Relaxed structures: Pt4Au3

The amount of Pd in Pt4Au3 was varied, by putting it in place of one Pt atom (site 1 of 2) in cells of 28 and 7 atoms. In each cell the atoms and the lattice relaxed.

Pt4Au3 (R-3m), relaxed in PBEsol (VASP):
{"group": "R-3m", "cell": {"a": 2.8, "c": 48.882}, "sites": [["Au", "3a", 0, 0, 0], ["Au", "6c", 0, 0, 0.142], ["Pt", "6c", 0, 0, 0.2856], ["Pt", "6c", 0, 0, 0.4274]]}

Pd substituting for Pt (site 1 of 2) in Pt4Au3 (R-3m), 6.25% Pd, relaxed in r2SCAN (VASP):
{"group": "R3m", "cell": {"a": 5.647, "c": 49.245}, "sites": [["Au", "3a", 0, 0, 0.3586], ["Au", "3a", 0, 0, 0.5001], ["Au", "3a", 0, 0, 0.6417], ["Au", "9b", 0.0002, 0.5001, 0.3583], ["Au", "9b", 0.1667, 0.3334, 0.8332], ["Au", "9b", 0.1667, 0.3334, 0.9753], ["Pd", "3a", 0, 0, 0.0722], ["Pt", "3a", 0, 0, 0.2143], ["Pt", "3a", 0, 0, 0.7854], ["Pt", "3a", 0, 0, 0.9273], ["Pt", "9b", 0.0003, 0.5002, 0.7855], ["Pt", "9b", 0.0003, 0.5002, 0.9273], ["Pt", "9b", 0.1668, 0.3336, 0.5477], ["Pt", "9b", 0.1668, 0.3337, 0.4063]]}

Pd substituting for Pt (site 1 of 2) in Pt4Au3 (R-3m), 6.25% Pd, relaxed in PBEsol (VASP):
{"group": "R3m", "cell": {"a": 5.604, "c": 48.727}, "sites": [["Au", "3a", 0, 0, 0.1416], ["Au", "3a", 0, 0, 0.8581], ["Au", "3a", 0, 0, 0.9999], ["Au", "9b", 0, 0.5, 0.0002], ["Au", "9b", 0.0001, 0.5, 0.8579], ["Au", "9b", 0.1667, 0.3334, 0.4751], ["Pd", "3a", 0, 0, 0.4278], ["Pt", "3a", 0, 0, 0.2857], ["Pt", "3a", 0, 0, 0.5726], ["Pt", "3a", 0, 0, 0.7146], ["Pt", "9b", 0.0002, 0.5001, 0.2856], ["Pt", "9b", 0.0002, 0.5001, 0.4272], ["Pt", "9b", 0.1668, 0.3336, 0.906], ["Pt", "9b", 0.1669, 0.3337, 0.0479]]}

Pd substituting for Pt (site 1 of 2) in Pt4Au3 (R-3m), 25% Pd, relaxed in r2SCAN (VASP):
7
Lattice="1.4107 2.4433 0 -1.4107 2.4433 0 0 -1.6289 16.421" pbc="T T T"
Pt 0 3.258 2.348
Pt 0 1.629 4.629
Au 0 0 7.001
Au 0 3.258 9.466
Pd 0 1.629 11.788
Pt 0 0 14.043
Au 0 3.258 16.41

Pd substituting for Pt (site 1 of 2) in Pt4Au3 (R-3m), 25% Pd, relaxed in PBEsol (VASP):
7
Lattice="1.3996 2.4242 0 -1.3996 2.4242 0 0 -1.6162 16.2357" pbc="T T T"
Pt 0 3.232 2.322
Pt 0 1.616 4.584
Au 0 0 6.93
Au 0 3.232 9.354
Pd 0 1.616 11.65
Pt 0 0 13.881
Au 0 3.232 16.223
